Triclinic Si5Ge7P16 from first principles

This crystal was modelled from Si3N4 (P31c) by replacing 58.3% of the Si by Ge in an ordered pattern, then replacing N by P.

Method
r2SCAN: meta-GGA DFT (VASP), gave the structure
HSE06@PBE: hybrid DFT (GPAW), at the r2SCAN geometry

Computing times, on virtual CPUs of a shared server
Method | k-points | One run
r2SCAN (VASP) | 3×3×2 | not given
r2SCAN (GPAW) | 3×3×2 | 40 min on 8 CPUs
GLLB-SC (GPAW) | 3×3×2 | 3.2 min on 6 CPUs
HSE06@PBE (GPAW) | 2×1×1 | 66 s on 6 CPUs
One run is the wall time to compute the 28-atom cell from scratch, at fixed geometry with those k-points, plus any analysis of its bands, orbitals and charges, which differs between methods.

An atom moved by 0.9 Å as the cell relaxed, so its bonds may not be those that it was built with. The formation energy's elemental references include orthorhombic P.

Structure
The crystal is triclinic (P1). Its primitive cell in extended XYZ format, in Å:
28
Lattice="-0.0232 -0.0115 7.1353 9.658 -0.0251 -0.0318 4.8074 8.5876 -0.0298" pbc="T T T"
P 11.19 2.859 3.042
P 7.527 5.618 3.465
P 2.589 2.909 6.999
P 11.045 8.464 2.969
P 9.601 0.111 0.504
P 8.387 3.033 5.466
P 14.308 8.443 4.067
P 4.861 3.037 3.965
P 3.544 5.532 1.922
P 6.298 0.034 6.532
P 6.358 5.669 6.668
P 9.677 5.508 0.364
P 7.336 2.537 1.792
P 7.97 8.198 5.467
P 12.15 5.975 5.368
P 3.203 0.439 1.857
Ge 7.656 4.788 1.322
Ge 9.829 7.722 1.158
Ge 5.011 0.843 4.8
Ge 9.017 2.066 3.412
Ge 6.804 7.821 3.471
Ge 2.817 3.754 4.873
Ge 4.192 6.486 7.014
Si 7.908 1.471 7.025
Si 11.342 4.33 1.347
Si 12.667 7.051 3.449
Si 6.519 4.214 4.957
Si 2.007 0.76 7.088

Properties
Method | Band gap (eV) | Formation energy (eV/atom) | Volume per atom (Å³) | Harmonic-mean electron mass (m_e)
r2SCAN | 0.53 | 0.073 | 21.17 | 0.375
HSE06@PBE | 0.92 | n/a | n/a | n/a

In r2SCAN the gap is direct; the valence edge is mainly P p; the conduction edge is mainly P p and Ge s. PBE in the program VASP disagrees on the band gap, giving 0.21 eV.

Stability
At 0 K, the machine-learned potential PET-OMAD-S finds no imaginary vibration in a supercell of 56 atoms. In r2SCAN it is unstable against its elements.